Relaxed structures: HfSn3SSe7

In HfSn3SSe7, every Hf atom was replaced by Ti or Zr. Each began in the structure of HfSn3SSe7, and the atoms and the lattice relaxed within its symmetry.

HfSn3SSe7 (P3m1), relaxed in vdW-DF2 (VASP):
{"group": "P3m1", "cell": {"a": 3.971, "c": 25.448}, "sites": [["Hf", "1b", "1/3", "2/3", 0.0009], ["S", "1a", 0, 0, 0.4369], ["Se", "1a", 0, 0, 0.1893], ["Se", "1a", 0, 0, 0.6831], ["Se", "1a", 0, 0, 0.9402], ["Se", "1c", "2/3", "1/3", 0.0614], ["Se", "1c", "2/3", "1/3", 0.3188], ["Se", "1c", "2/3", "1/3", 0.5594], ["Se", "1c", "2/3", "1/3", 0.8128], ["Sn", "1b", "1/3", "2/3", 0.2541], ["Sn", "1b", "1/3", "2/3", 0.495], ["Sn", "1b", "1/3", "2/3", 0.748]]}

HfSn3SSe7 (P3m1), relaxed in optB88-vdW (CP2K):
{"group": "P3m1", "cell": {"a": 3.862, "c": 24.585}, "sites": [["Hf", "1b", "1/3", "2/3", 0.0011], ["S", "1a", 0, 0, 0.4349], ["Se", "1a", 0, 0, 0.1877], ["Se", "1a", 0, 0, 0.6825], ["Se", "1a", 0, 0, 0.9387], ["Se", "1c", "2/3", "1/3", 0.0634], ["Se", "1c", "2/3", "1/3", 0.3197], ["Se", "1c", "2/3", "1/3", 0.5603], ["Se", "1c", "2/3", "1/3", 0.8147], ["Sn", "1b", "1/3", "2/3", 0.2538], ["Sn", "1b", "1/3", "2/3", 0.4946], ["Sn", "1b", "1/3", "2/3", 0.7487]]}

TiSn3SSe7 (P3m1), relaxed in vdW-DF2 (VASP):
{"group": "P3m1", "cell": {"a": 3.931, "c": 25.26}, "sites": [["S", "1a", 0, 0, 0.436], ["Se", "1a", 0, 0, 0.1838], ["Se", "1a", 0, 0, 0.6867], ["Se", "1a", 0, 0, 0.9438], ["Se", "1c", "2/3", "1/3", 0.058], ["Se", "1c", "2/3", "1/3", 0.3152], ["Se", "1c", "2/3", "1/3", 0.5602], ["Se", "1c", "2/3", "1/3", 0.8182], ["Sn", "1b", "1/3", "2/3", 0.2496], ["Sn", "1b", "1/3", "2/3", 0.4949], ["Sn", "1b", "1/3", "2/3", 0.7525], ["Ti", "1b", "1/3", "2/3", 0.001]]}

TiSn3SSe7 (P3m1), relaxed in HSE06+D3(BJ) (our DFT code):
{"group": "P3m1", "cell": {"a": 3.696, "c": 23.646}, "sites": [["S", "1a", 0, 0, 0.4352], ["Se", "1a", 0, 0, 0.1809], ["Se", "1a", 0, 0, 0.6858], ["Se", "1a", 0, 0, 0.94], ["Se", "1c", "2/3", "1/3", 0.0614], ["Se", "1c", "2/3", "1/3", 0.3155], ["Se", "1c", "2/3", "1/3", 0.5629], ["Se", "1c", "2/3", "1/3", 0.8205], ["Sn", "1b", "1/3", "2/3", 0.2483], ["Sn", "1b", "1/3", "2/3", 0.4958], ["Sn", "1b", "1/3", "2/3", 0.7532], ["Ti", "1b", "1/3", "2/3", 0.0007]]}

ZrSn3SSe7 (P3m1), relaxed in LDA (GPAW):
{"group": "P3m1", "cell": {"a": 3.749, "c": 23.551}, "sites": [["S", "1a", 0, 0, 0.4342], ["Se", "1a", 0, 0, 0.186], ["Se", "1a", 0, 0, 0.681], ["Se", "1a", 0, 0, 0.9348], ["Se", "1c", "2/3", "1/3", 0.0668], ["Se", "1c", "2/3", "1/3", 0.3208], ["Se", "1c", "2/3", "1/3", 0.5623], ["Se", "1c", "2/3", "1/3", 0.816], ["Sn", "1b", "1/3", "2/3", 0.2534], ["Sn", "1b", "1/3", "2/3", 0.4952], ["Sn", "1b", "1/3", "2/3", 0.7486], ["Zr", "1b", "1/3", "2/3", 0.0009]]}

ZrSn3SSe7 (P3m1), relaxed in vdW-DF2 (VASP):
{"group": "P3m1", "cell": {"a": 3.981, "c": 25.396}, "sites": [["S", "1a", 0, 0, 0.4367], ["Se", "1a", 0, 0, 0.1895], ["Se", "1a", 0, 0, 0.6828], ["Se", "1a", 0, 0, 0.9395], ["Se", "1c", "2/3", "1/3", 0.0626], ["Se", "1c", "2/3", "1/3", 0.3191], ["Se", "1c", "2/3", "1/3", 0.5592], ["Se", "1c", "2/3", "1/3", 0.8125], ["Sn", "1b", "1/3", "2/3", 0.2544], ["Sn", "1b", "1/3", "2/3", 0.4948], ["Sn", "1b", "1/3", "2/3", 0.7477], ["Zr", "1b", "1/3", "2/3", 0.0011]]}

ZrSn3SSe7 (P3m1), relaxed in HSE06+D3(BJ) (our DFT code):
{"group": "P3m1", "cell": {"a": 3.747, "c": 23.726}, "sites": [["S", "1a", 0, 0, 0.4361], ["Se", "1a", 0, 0, 0.1858], ["Se", "1a", 0, 0, 0.6829], ["Se", "1a", 0, 0, 0.9346], ["Se", "1c", "2/3", "1/3", 0.0667], ["Se", "1c", "2/3", "1/3", 0.3184], ["Se", "1c", "2/3", "1/3", 0.5618], ["Se", "1c", "2/3", "1/3", 0.8156], ["Sn", "1b", "1/3", "2/3", 0.2522], ["Sn", "1b", "1/3", "2/3", 0.4957], ["Sn", "1b", "1/3", "2/3", 0.7493], ["Zr", "1b", "1/3", "2/3", 0.0007]]}

ZrSn3SSe7 (P3m1), relaxed in optB88-vdW (CP2K):
{"group": "P3m1", "cell": {"a": 3.876, "c": 24.526}, "sites": [["S", "1a", 0, 0, 0.4348], ["Se", "1a", 0, 0, 0.1883], ["Se", "1a", 0, 0, 0.6819], ["Se", "1a", 0, 0, 0.9377], ["Se", "1c", "2/3", "1/3", 0.0645], ["Se", "1c", "2/3", "1/3", 0.3204], ["Se", "1c", "2/3", "1/3", 0.5602], ["Se", "1c", "2/3", "1/3", 0.8141], ["Sn", "1b", "1/3", "2/3", 0.2544], ["Sn", "1b", "1/3", "2/3", 0.4945], ["Sn", "1b", "1/3", "2/3", 0.7481], ["Zr", "1b", "1/3", "2/3", 0.0012]]}
